Relaxed structures: Au3Al

In Au3Al, every Al atom was replaced by Zn, Ga, In or Sn. Each began in the structure of Au3Al, and the atoms and the lattice relaxed within its symmetry.

Au3Al (Immm), unstable to distortion according to a learned potential, relaxed in r2SCAN (VASP) (doubtful: two programs disagree under PBEsol):
{"group": "Immm", "cell": {"a": 3.56, "b": 4.275, "c": 8.871}, "sites": [["Al", "2c", 0, 0, 0.5], ["Au", "2a", 0, 0, 0], ["Au", "4j", 0, 0.5, 0.2184]]}

Au3Al (Immm), unstable to distortion according to a learned potential, relaxed in PBEsol (GPAW) (doubtful: two programs disagree under PBEsol):
{"group": "Immm", "cell": {"a": 3.615, "b": 4.242, "c": 8.692}, "sites": [["Al", "2c", 0, 0, 0.5], ["Au", "2a", 0, 0, 0], ["Au", "4j", 0, 0.5, 0.2241]]}

Au3Al (Immm), unstable to distortion according to a learned potential, relaxed in optB86b-vdW (VASP):
{"group": "Immm", "cell": {"a": 3.59, "b": 4.274, "c": 8.814}, "sites": [["Al", "2c", 0, 0, 0.5], ["Au", "2a", 0, 0, 0], ["Au", "4j", 0, 0.5, 0.221]]}

Au3Al (Immm), unstable to distortion according to a learned potential, relaxed in r2SCAN+rVV10 (VASP):
{"group": "Immm", "cell": {"a": 3.573, "b": 4.256, "c": 8.774}, "sites": [["Al", "2c", 0, 0, 0.5], ["Au", "2a", 0, 0, 0], ["Au", "4j", 0, 0.5, 0.2205]]}

Au3Zn (Immm), relaxed in PBEsol (GPAW):
{"group": "Immm", "cell": {"a": 3.558, "b": 4.275, "c": 8.647}, "sites": [["Au", "2a", 0, 0, 0], ["Au", "4j", 0, 0.5, 0.2291], ["Zn", "2c", 0, 0, 0.5]]}

Au3Zn (Immm), relaxed in optB86b-vdW (VASP):
{"group": "Immm", "cell": {"a": 3.58, "b": 4.29, "c": 8.717}, "sites": [["Au", "2a", 0, 0, 0], ["Au", "4j", 0, 0.5, 0.229], ["Zn", "2c", 0, 0, 0.5]]}

Au3Ga (Immm), relaxed in PBEsol (GPAW):
{"group": "Immm", "cell": {"a": 3.64, "b": 4.206, "c": 8.863}, "sites": [["Au", "2a", 0, 0, 0], ["Au", "4j", 0, 0.5, 0.2247], ["Ga", "2c", 0, 0, 0.5]]}

Au3Ga (Immm), relaxed in optB86b-vdW (VASP):
{"group": "Immm", "cell": {"a": 3.651, "b": 4.209, "c": 8.987}, "sites": [["Au", "2a", 0, 0, 0], ["Au", "4j", 0, 0.5, 0.2231], ["Ga", "2c", 0, 0, 0.5]]}

Au3In (I4/mmm), relaxed in r2SCAN (VASP):
{"group": "I4/mmm", "cell": {"a": 4.165, "c": 8.497}, "sites": [["Au", "2a", 0, 0, 0], ["Au", "4d", 0, 0.5, 0.25], ["In", "2b", 0, 0, 0.5]]}

Au3In (I4/mmm), relaxed in optB86b-vdW (VASP):
{"group": "I4/mmm", "cell": {"a": 4.163, "c": 8.507}, "sites": [["Au", "2a", 0, 0, 0], ["Au", "4d", 0, 0.5, 0.25], ["In", "2b", 0, 0, 0.5]]}

Au3Sn (I4/mmm), unstable to distortion according to a learned potential, relaxed in PBEsol (GPAW) (doubtful: two programs disagree under PBEsol):
{"group": "I4/mmm", "cell": {"a": 4.283, "c": 8.136}, "sites": [["Au", "2a", 0, 0, 0], ["Au", "4d", 0, 0.5, 0.25], ["Sn", "2b", 0, 0, 0.5]]}

Au3Sn (I4/mmm), unstable to distortion according to a learned potential, relaxed in optB86b-vdW (VASP):
{"group": "I4/mmm", "cell": {"a": 4.346, "c": 8.094}, "sites": [["Au", "2a", 0, 0, 0], ["Au", "4d", 0, 0.5, 0.25], ["Sn", "2b", 0, 0, 0.5]]}

Au3Sn (I4/mmm), unstable to distortion according to a learned potential, relaxed in r2SCAN+rVV10 (VASP):
{"group": "I4/mmm", "cell": {"a": 4.301, "c": 8.121}, "sites": [["Au", "2a", 0, 0, 0], ["Au", "4d", 0, 0.5, 0.25], ["Sn", "2b", 0, 0, 0.5]]}

Au3Zn (Immm), held on the lattice of Au3Al, relaxed in r2SCAN (VASP):
{"group": "Immm", "cell": {"a": 3.56, "b": 4.276, "c": 8.871}, "sites": [["Au", "2a", 0, 0, 0], ["Au", "4j", 0, 0.5, 0.2245], ["Zn", "2c", 0, 0, 0.5]]}

Au3Zn (Immm), held on the lattice of Au3Al, relaxed in PBEsol (GPAW):
{"group": "Immm", "cell": {"a": 3.616, "b": 4.241, "c": 8.692}, "sites": [["Au", "2a", 0, 0, 0], ["Au", "4j", 0, 0.5, 0.2288], ["Zn", "2c", 0, 0, 0.5]]}

Au3Zn (Immm), held on the lattice of Au3Al, relaxed in optB86b-vdW (VASP):
{"group": "Immm", "cell": {"a": 3.59, "b": 4.274, "c": 8.816}, "sites": [["Au", "2a", 0, 0, 0], ["Au", "4j", 0, 0.5, 0.2279], ["Zn", "2c", 0, 0, 0.5]]}
